Relaxed structures: PtPd2Te3Se3

In PtPd2Te3Se3, every Pd atom was replaced by Ni, Mo or W. Each began in the structure of PtPd2Te3Se3, and the atoms and the lattice relaxed within its symmetry.

PtPd2Te3Se3 (R3), relaxed in r2SCAN+rVV10 (VASP):
{"group": "R3", "cell": {"a": 6.773, "c": 15.141}, "sites": [["Pd", "3a", 0, 0, 0.0028], ["Pd", "3a", 0, 0, 0.6704], ["Pt", "3a", 0, 0, 0.3357], ["Se", "9b", 0.0034, 0.6686, 0.0867], ["Te", "9b", 0.0012, 0.3334, 0.2436]]}

PtPd2Te3Se3 (R3), relaxed in rev-vdW-DF2 (VASP):
{"group": "R3", "cell": {"a": 6.816, "c": 14.99}, "sites": [["Pd", "3a", 0, 0, 0.003], ["Pd", "3a", 0, 0, 0.6707], ["Pt", "3a", 0, 0, 0.3359], ["Se", "9b", 0.0029, 0.6686, 0.0878], ["Te", "9b", 0.0012, 0.3338, 0.2423]]}

PtNi2Te3Se3 (R3), relaxed in rev-vdW-DF2 (VASP):
{"group": "R3", "cell": {"a": 6.588, "c": 15.088}, "sites": [["Ni", "3a", 0, 0, 0.0035], ["Ni", "3a", 0, 0, 0.6722], ["Pt", "3a", 0, 0, 0.3363], ["Se", "9b", 0.0156, 0.6796, 0.7501], ["Te", "9b", 0.002, 0.3469, 0.2459]]}

PtMo2Te3Se3 (R3), unstable to distortion according to a learned potential, relaxed in rev-vdW-DF2 (VASP):
{"group": "R3", "cell": {"a": 6.329, "c": 18.197}, "sites": [["Mo", "3a", 0, 0, 0.0085], ["Mo", "3a", 0, 0, 0.6727], ["Pt", "3a", 0, 0, 0.3347], ["Se", "9b", 0.0023, 0.6742, 0.4187], ["Te", "9b", 0.0051, 0.3358, 0.9094]]}

PtW2Te3Se3 (R3), unstable to distortion according to a learned potential, relaxed in rev-vdW-DF2 (VASP):
{"group": "R3", "cell": {"a": 6.407, "c": 18.175}, "sites": [["Pt", "3a", 0, 0, 0.6667], ["Se", "9b", 0.0057, 0.6681, 0.2498], ["Te", "9b", 0.0011, 0.3358, 0.4221], ["W", "3a", 0, 0, 0.3257], ["W", "3a", 0, 0, 0.9919]]}

PtNi2Te3Se3 (R3), held on the lattice of PtPd2Te3Se3, relaxed in r2SCAN+rVV10 (VASP):
{"group": "R3", "cell": {"a": 6.773, "c": 15.142}, "sites": [["Ni", "3a", 0, 0, 0.0033], ["Ni", "3a", 0, 0, 0.6713], ["Pt", "3a", 0, 0, 0.3358], ["Se", "9b", 0.014, 0.6786, 0.7465], ["Te", "9b", 0.0014, 0.3448, 0.25]]}

PtNi2Te3Se3 (R3), held on the lattice of PtPd2Te3Se3, relaxed in rev-vdW-DF2 (VASP):
{"group": "R3", "cell": {"a": 6.816, "c": 14.99}, "sites": [["Ni", "3a", 0, 0, 0.0034], ["Ni", "3a", 0, 0, 0.6715], ["Pt", "3a", 0, 0, 0.336], ["Se", "9b", 0.014, 0.6784, 0.7477], ["Te", "9b", 0.0015, 0.345, 0.2486]]}
